Cubic TiAu2Cd from first principles

This crystal was built from CeAu2In (Fm-3m) by replacing In by Cd, then replacing Ce by Ti.

We optimised the atoms and lattice with plane-wave PBEsol in GPAW, keeping the symmetry. We then ran the hybrid HSE06 (our DFT code) on the result. For comparison we relaxed it with the machine-learned potential PET-OMat-S.

Computing times, on virtual CPUs of a shared Intel Xeon server
Method | k-points | One run
PBEsol (GPAW) | 10×10×10 | 1.9 min on 2 CPUs
r2SCAN+SOC (VASP) | 10×10×10 | not given
r2SCAN (GPAW) | 10×10×10 | 2.7 min on 8 CPUs
v2-sregTM (VASP) | 10×10×10 | not given
HSE06 (our DFT code) | 8×8×8 | not given
HSE12s (our DFT code) | 8×8×8 | not given
PET-OMat-S | n/a | under 1 s on 1 CPU
One run is the wall time to compute the 4-atom cell from scratch, at fixed geometry with those k-points, plus any analysis of its bands, orbitals and charges, which differs between methods.

HSE06 tends to make a metal's bands too wide and its moments too large, so a GGA is often nearer to measurement. The density of states is a broadened average over interpolated bands, and can be 20% or more from the value at the Fermi level itself.

The crystal is cubic (Fm-3m). Its primitive cell in JSON:
{"lattice_angstrom": [[0.0, 3.2566, 3.2566], [3.2566, 0.0, 3.2566], [3.2566, 3.2566, 0.0]], "species": ["Cd", "Ti", "Au", "Au"], "fractional": [[0.5, 0.5, 0.5], [0.0, 0.0, 0.0], [0.25, 0.25, 0.25], [0.75, 0.75, 0.75]]}

At 0 K, PBEsol finds no imaginary vibration at the zone centre.

Property | Method and value
Formation energy (eV/atom) | PBEsol gives −0.345, PET-OMat-S gives −0.314
Volume per atom (Å³) | PBEsol gives 17.27, PET-OMat-S gives 18.10
Bulk modulus (GPa) | PET-OMat-S gives 121
Density of states at E_F (states/eV per atom) | PBEsol gives 0.56, HSE06 gives 0.42
Shear modulus (GPa) | PET-OMat-S gives 32
Highest phonon at Γ (cm⁻¹) | PBEsol gives 168, PET-OMat-S gives 152

It has no band gap in PBEsol, and the states at the Fermi level are mainly Ti d and Au d. It has none in HSE06 or HSE12s either. rVV10 in our DFT code has no result, as its electronic state failed the program's own checks.